Relaxed structures: Zn2SnSiO6

Biaxial strain was applied to Zn2SnSiO6 in the (0001) plane. Positive strain is tensile. The atoms and the rest of the lattice relaxed, so that the only stress is the imposed one.

Zn2SnSiO6 (R3), +1% biaxial strain in the (0001) plane, relaxed in PBE (VASP):
{"group": "R3", "cell": {"a": 5.186, "c": 13.885}, "sites": [["O", "9b", 0.0495, 0.3545, 0.7579], ["O", "9b", 0.0533, 0.6676, 0.9099], ["Si", "3a", 0, 0, 0.157], ["Sn", "3a", 0, 0, 0.8462], ["Zn", "3a", 0, 0, 0.3702], ["Zn", "3a", 0, 0, 0.6232]]}

Zn2SnSiO6 (R3), +2% biaxial strain in the (0001) plane, relaxed in PBE (VASP):
{"group": "R3", "cell": {"a": 5.237, "c": 13.84}, "sites": [["O", "9b", 0.0028, 0.721, 0.756], ["O", "9b", 0.0228, 0.3824, 0.5743], ["Si", "3a", 0, 0, 0.8425], ["Sn", "3a", 0, 0, 0.1546], ["Zn", "3a", 0, 0, 0.3826], ["Zn", "3a", 0, 0, 0.6294]]}

Zn2SnSiO6 (R3), +3% biaxial strain in the (0001) plane, relaxed in PBE (VASP):
{"group": "R3", "cell": {"a": 5.288, "c": 13.815}, "sites": [["O", "9b", 0.0044, 0.7218, 0.7552], ["O", "9b", 0.0238, 0.3087, 0.9061], ["Si", "3a", 0, 0, 0.8419], ["Sn", "3a", 0, 0, 0.1554], ["Zn", "3a", 0, 0, 0.3893], ["Zn", "3a", 0, 0, 0.6293]]}

Zn2SnSiO6 (R3), +3% biaxial strain in the (0001) plane, other dimensions held, relaxed in PBE (VASP):
{"group": "R3", "cell": {"a": 5.288, "c": 13.953}, "sites": [["O", "9b", 0.0061, 0.7226, 0.7549], ["O", "9b", 0.0212, 0.3072, 0.9046], ["Si", "3a", 0, 0, 0.8411], ["Sn", "3a", 0, 0, 0.1565], ["Zn", "3a", 0, 0, 0.3941], ["Zn", "3a", 0, 0, 0.6298]]}
